Relaxed structures: CaCu2Sb2O4Se2

One point defect at a time was put into CaCu2Sb2O4Se2: Cu vacancy; Cu-on-Sb antisite; Se interstitial. The perfect cell has 44 atoms. Its lattice was held, and the atoms relaxed.

CaCu2Sb2O4Se2 (I4/mmm), relaxed in r2SCAN+D3(BJ):
{"group": "I4/mmm", "cell": {"a": 3.728, "c": 25.537}, "sites": [["Ca", "2a", 0, 0, 0], ["Cu", "4d", 0, 0.5, 0.25], ["O", "8g", 0, 0.5, 0.0587], ["Sb", "4e", 0, 0, 0.4055], ["Se", "4e", 0, 0, 0.1901]]}

CaCu2Sb2O4Se2 (started in I4/mmm), relaxed in rVV10 (doubtful: it relaxed to a cell whose proportions differ from the given one's by over 8%):
{"group": "C2/m", "cell": {"a": 5.383, "b": 5.383, "c": 13.318, "beta": 101.66}, "sites": [["Ca", "2a", 0, 0, 0], ["Cu", "4h", 0, 0.2501, 0.5], ["O", "8j", 0.1924, 0.25, 0.8847], ["Sb", "4i", 0.0935, 0.5, 0.1871], ["Se", "4i", 0.1896, 0, 0.3795]]}

A neutral Cu vacancy in CaCu2Sb2O4Se2 (I4/mmm), 44-atom cell, relaxed in r2SCAN+D3(BJ):
43
Lattice="0 -7.4554 0 7.4554 0 0 -1.8639 -1.8639 12.7687" pbc="T T T"
Ca 0 -3.726 0.003
Ca 3.728 -3.728 0
Ca 0.002 -0.002 0
O 1.865 -7.461 1.5
O 5.591 -7.461 1.504
O -0.001 -5.592 1.492
O 3.728 -5.592 1.501
O 1.865 -3.722 1.503
O 5.591 -3.722 1.504
O 0 -1.864 1.516
O 3.728 -1.864 1.502
Sb 1.862 -5.592 2.416
Sb 5.593 -5.592 2.417
Sb 1.871 -1.864 2.423
Sb 5.585 -1.864 2.424
Se -0.001 -7.457 4.895
Se 3.728 -7.465 4.864
Se -0.001 -3.726 4.895
Se 3.728 -3.718 4.865
Cu 3.727 -1.864 6.339
Cu 1.937 -7.382 6.384
Cu 5.518 -7.382 6.384
Cu 0 -5.591 6.43
Cu 1.936 -3.8 6.384
Cu 5.518 -3.801 6.385
Cu 0 -1.864 6.384
Se 1.854 -5.592 7.904
Se 5.602 -5.592 7.904
Se 1.862 -1.863 7.873
Se 5.593 -1.863 7.874
Sb 0 -7.449 10.345
Sb 0 -3.735 10.346
Sb 3.729 -7.457 10.351
Sb 3.728 -3.726 10.353
O 1.858 -7.454 11.264
O 5.597 -7.454 11.265
O 0 -5.592 11.267
O 3.728 -5.592 11.268
O 1.858 -3.729 11.266
O 5.597 -3.729 11.268
O 0 -1.864 11.253
O 3.728 -1.863 11.277
Ca 1.862 -1.863 12.766

A neutral Cu vacancy in CaCu2Sb2O4Se2 (I4/mmm), 44-atom cell, relaxed in rVV10 (doubtful: it relaxed to a cell whose proportions differ from the given one's by over 8%):
43
Lattice="0 -7.612 0 7.612 0 0 -1.903 -1.903 13.0428" pbc="T T T"
Ca 3.807 -3.807 0
Ca 7.61 -3.804 0.004
Ca 0.001 -0.001 0
O 1.903 -7.616 1.501
O 5.707 -7.616 1.506
O -0.001 -5.709 1.499
O 3.806 -5.709 1.505
O 1.903 -3.802 1.506
O 5.707 -3.802 1.508
O -0.001 -1.902 1.517
O 3.806 -1.902 1.5
Sb 1.901 -5.71 2.442
Sb 5.709 -5.71 2.444
Sb 1.909 -1.902 2.446
Sb 5.701 -1.902 2.448
Se 0 -7.618 4.988
Se 3.807 -7.616 4.961
Se 0 -3.803 4.989
Se 3.807 -3.804 4.961
Cu 1.982 -7.534 6.522
Cu 5.631 -7.534 6.521
Cu 1.982 -3.885 6.521
Cu 5.631 -3.885 6.521
Cu 0.002 -1.905 6.521
Cu 3.808 -1.904 6.478
Cu 0.001 -5.711 6.565
Se 1.901 -5.71 8.082
Se 5.713 -5.71 8.082
Se 1.9 -1.903 8.054
Se 5.715 -1.903 8.055
Sb -0.001 -7.604 10.595
Sb 3.807 -7.612 10.599
Sb -0.001 -3.812 10.597
Sb 3.807 -3.804 10.6
O 1.899 -7.61 11.535
O 5.713 -7.61 11.537
O -0.001 -5.709 11.543
O 3.806 -5.709 11.538
O 1.899 -3.806 11.537
O 5.713 -3.806 11.542
O -0.001 -1.902 11.526
O 3.806 -1.902 11.544
Ca 1.901 -9.513 13.039

A neutral Cu-on-Sb antisite in CaCu2Sb2O4Se2 (I4/mmm), 44-atom cell, relaxed in r2SCAN+D3(BJ):
44
Lattice="0 -7.4554 0 7.4554 0 0 -1.8639 -1.8639 12.7687" pbc="T T T"
O 1.864 -7.456 1.479
O 5.592 -7.456 1.486
O 0 -5.591 1.479
O 3.729 -5.591 1.475
O 1.864 -3.727 1.475
O 5.592 -3.726 1.482
O -0.001 -1.863 1.486
O 3.729 -1.863 1.482
Sb 1.865 -5.59 2.386
Sb 5.591 -5.59 2.39
Sb 1.865 -1.864 2.39
Sb 5.591 -1.864 2.4
Se 0.001 -7.454 4.841
Se 3.725 -7.454 4.855
Se 0.001 -3.73 4.855
Se 3.725 -3.73 4.86
Cu 1.859 -7.455 6.387
Cu 5.596 -7.456 6.384
Cu 0 -5.597 6.387
Cu 3.727 -5.592 6.389
Cu 1.863 -3.729 6.389
Cu 5.591 -3.728 6.386
Cu 0 -1.86 6.384
Cu 3.727 -1.865 6.386
Se 1.862 -5.593 7.917
Se 5.592 -5.594 7.914
Se 1.862 -1.863 7.914
Se 5.593 -1.863 7.912
Sb 0 -7.456 10.336
Sb 3.728 -7.456 10.318
Sb 0 -3.727 10.318
Cu 3.728 -3.727 11
O 3.728 -5.576 11.236
O 1.879 -3.727 11.236
O 5.576 -3.727 11.238
O 3.728 -1.879 11.238
O 1.87 -7.456 11.251
O 5.585 -7.456 11.254
O 0 -5.585 11.251
O 0 -1.87 11.254
Ca 1.871 -5.584 12.736
Ca 5.585 -5.584 12.738
Ca 1.871 -1.87 12.738
Ca 5.585 -1.87 12.74

A neutral Cu-on-Sb antisite in CaCu2Sb2O4Se2 (I4/mmm), 44-atom cell, relaxed in rVV10 (doubtful: it relaxed to a cell whose proportions differ from the given one's by over 8%):
44
Lattice="0 -7.612 0 7.612 0 0 -1.903 -1.903 13.0428" pbc="T T T"
O 1.905 -7.611 1.48
O 5.711 -7.611 1.487
O 0.001 -5.707 1.48
O 3.808 -5.708 1.477
O 1.904 -3.804 1.477
O 5.711 -3.804 1.484
O 0.001 -1.901 1.487
O 3.808 -1.901 1.484
Sb 1.905 -5.707 2.412
Sb 5.71 -5.707 2.415
Sb 1.905 -1.902 2.415
Sb 5.71 -1.902 2.426
Se -0.001 -7.613 4.94
Se 3.802 -7.613 4.953
Se -0.001 -3.81 4.953
Se 3.801 -3.811 4.955
Cu 1.896 -7.614 6.528
Cu 5.711 -7.615 6.526
Cu -0.002 -5.716 6.528
Cu 3.803 -5.711 6.53
Cu 1.901 -3.809 6.53
Cu 5.705 -3.808 6.528
Cu -0.003 -1.901 6.526
Cu 3.804 -1.907 6.528
Se 1.9 -5.712 8.102
Se 5.707 -5.712 8.099
Se 1.9 -1.905 8.099
Se 5.707 -1.905 8.099
Sb 0.001 -7.611 10.576
Sb 3.808 -7.611 10.557
Sb 0.001 -3.804 10.557
Cu 3.808 -3.804 11.238
O 1.913 -7.611 11.519
O 5.702 -7.611 11.52
O 0.001 -5.699 11.519
O 3.808 -5.691 11.505
O 1.921 -3.804 11.505
O 5.693 -3.804 11.506
O 0.001 -1.91 11.52
O 3.808 -1.919 11.506
Ca 1.911 -5.701 13.011
Ca 5.704 -5.701 13.013
Ca 1.911 -1.908 13.013
Ca 5.704 -1.908 13.014

A neutral Se interstitial in CaCu2Sb2O4Se2 (I4/mmm), 44-atom cell, relaxed in r2SCAN+D3(BJ):
45
Lattice="0 -7.4554 0 7.4554 0 0 -1.8639 -1.8639 12.7687" pbc="T T T"
Ca 0.002 -7.453 0.057
Ca 3.731 -7.454 0.098
Ca 0.001 -3.725 0.098
Ca 3.73 -3.725 0.14
O 1.862 -7.451 1.53
O 5.599 -7.452 1.53
O 0.005 -5.593 1.53
O 0.004 -1.857 1.53
O 3.725 -5.597 1.568
O 1.859 -3.73 1.568
O 5.599 -3.726 1.571
O 3.73 -1.857 1.571
Sb 1.857 -5.599 2.457
Sb 5.602 -5.598 2.462
Sb 1.857 -1.854 2.462
Sb 5.604 -1.852 2.47
Se 0.064 -7.392 4.692
Se 3.714 -7.437 4.691
Se 3.656 -3.799 4.679
Se 0.019 -3.741 4.691
Cu 5.576 -7.395 6.105
Cu 5.602 -3.808 6.08
Cu 0.06 -1.88 6.105
Cu 3.647 -1.853 6.08
Cu 1.885 -7.431 6.302
Cu 0.024 -5.571 6.302
Cu 3.707 -5.61 6.304
Cu 1.845 -3.749 6.304
Se 5.597 -5.597 7.782
Se 1.858 -1.858 7.782
Se 1.865 -5.591 7.859
Se -1.074 -8.53 8.025
Se 4.76 -2.695 7.997
Sb 3.733 -7.455 10.441
Sb 0 -3.723 10.441
Sb 0.058 -7.398 10.528
Sb 3.675 -3.78 10.532
O 5.604 -7.447 11.325
O 5.582 -3.731 11.322
O 0.008 -1.852 11.325
O 3.725 -1.873 11.322
O 1.895 -7.448 11.411
O 0.008 -5.56 11.411
O 3.724 -5.616 11.41
O 1.839 -3.731 11.41

A neutral Se interstitial in CaCu2Sb2O4Se2 (I4/mmm), 44-atom cell, relaxed in rVV10 (doubtful: it relaxed to a cell whose proportions differ from the given one's by over 8%):
45
Lattice="0 -7.612 0 7.612 0 0 -1.903 -1.903 13.0428" pbc="T T T"
Ca 0 -7.612 0.057
Ca 3.809 -7.613 0.093
Ca -0.001 -3.803 0.093
Ca 3.808 -3.804 0.132
O 1.901 -7.608 1.533
O 5.715 -7.61 1.537
O 0.004 -5.711 1.533
O 0.002 -1.897 1.537
O 3.803 -5.715 1.567
O 1.897 -3.809 1.567
O 5.715 -3.804 1.573
O 3.808 -1.897 1.573
Sb 1.896 -5.716 2.477
Sb 5.718 -5.716 2.485
Sb 1.896 -1.894 2.485
Sb 5.719 -1.893 2.494
Se 3.791 -7.594 4.795
Se 0.076 -7.536 4.794
Se 3.725 -3.887 4.786
Se 0.018 -3.821 4.795
Cu 5.696 -7.537 6.218
Cu 5.717 -3.89 6.203
Cu 0.075 -1.916 6.218
Cu 3.722 -1.895 6.203
Cu 1.927 -7.588 6.458
Cu 0.024 -5.685 6.458
Cu 3.782 -5.73 6.459
Cu 1.882 -3.83 6.459
Se 5.711 -5.711 7.976
Se 1.901 -1.901 7.976
Se 1.902 -5.71 8.055
Se -1.08 -8.692 8.195
Se 4.869 -2.744 8.181
Sb 3.811 -7.614 10.685
Sb -0.002 -3.802 10.685
Sb 0.051 -7.561 10.778
Sb 3.757 -3.855 10.777
O 5.715 -7.606 11.597
O 5.703 -3.81 11.595
O 0.006 -1.897 11.597
O 3.802 -1.909 11.595
O 1.931 -7.606 11.67
O 0.006 -5.681 11.67
O 3.802 -5.733 11.669
O 1.879 -3.81 11.669
